Relaxed structures: In4PSb3

A uniaxial stress strained In4PSb3 along [001]. Positive strain is tensile. The atoms and the rest of the lattice relaxed, so that the only stress is the imposed one.

In4PSb3 (Pmm2), +1.2% uniaxial strain along [001], relaxed in PBEsol (VASP):
{"group": "Pmm2", "cell": {"a": 4.483, "b": 8.988, "c": 6.404}, "sites": [["In", "1c", 0.5, 0, 0.4876], ["In", "1d", 0.5, 0.5, 0.5353], ["In", "2g", 0, 0.2688, 0.9871], ["P", "1b", 0, 0.5, 0.7497], ["Sb", "1a", 0, 0, 0.7518], ["Sb", "2h", 0.5, 0.2611, 0.2507]]}

In4PSb3 (Pmm2), +2.4% uniaxial strain along [001], relaxed in PBEsol (VASP):
{"group": "Pmm2", "cell": {"a": 4.465, "b": 8.952, "c": 6.48}, "sites": [["In", "1c", 0.5, 0, 0.4874], ["In", "1d", 0.5, 0.5, 0.5352], ["In", "2g", 0, 0.2686, 0.9872], ["P", "1b", 0, 0.5, 0.7502], ["Sb", "1a", 0, 0, 0.7513], ["Sb", "2h", 0.5, 0.2614, 0.2507]]}

In4PSb3 (Pmm2), +3.6% uniaxial strain along [001], relaxed in PBEsol (VASP):
{"group": "Pmm2", "cell": {"a": 4.447, "b": 8.917, "c": 6.556}, "sites": [["In", "1c", 0.5, 0, 0.4872], ["In", "1d", 0.5, 0.5, 0.5352], ["In", "2g", 0, 0.2684, 0.9874], ["P", "1b", 0, 0.5, 0.7506], ["Sb", "1a", 0, 0, 0.7508], ["Sb", "2h", 0.5, 0.2616, 0.2507]]}

In4PSb3 (Pmm2), +3.6% uniaxial strain along [001], other dimensions held, relaxed in PBEsol (VASP):
{"group": "Pmm2", "cell": {"a": 4.502, "b": 9.026, "c": 6.556}, "sites": [["In", "1c", 0.5, 0, 0.4879], ["In", "1d", 0.5, 0.5, 0.5344], ["In", "2g", 0, 0.2687, 0.9874], ["P", "1b", 0, 0.5, 0.7507], ["Sb", "1a", 0, 0, 0.7509], ["Sb", "2h", 0.5, 0.2611, 0.2507]]}
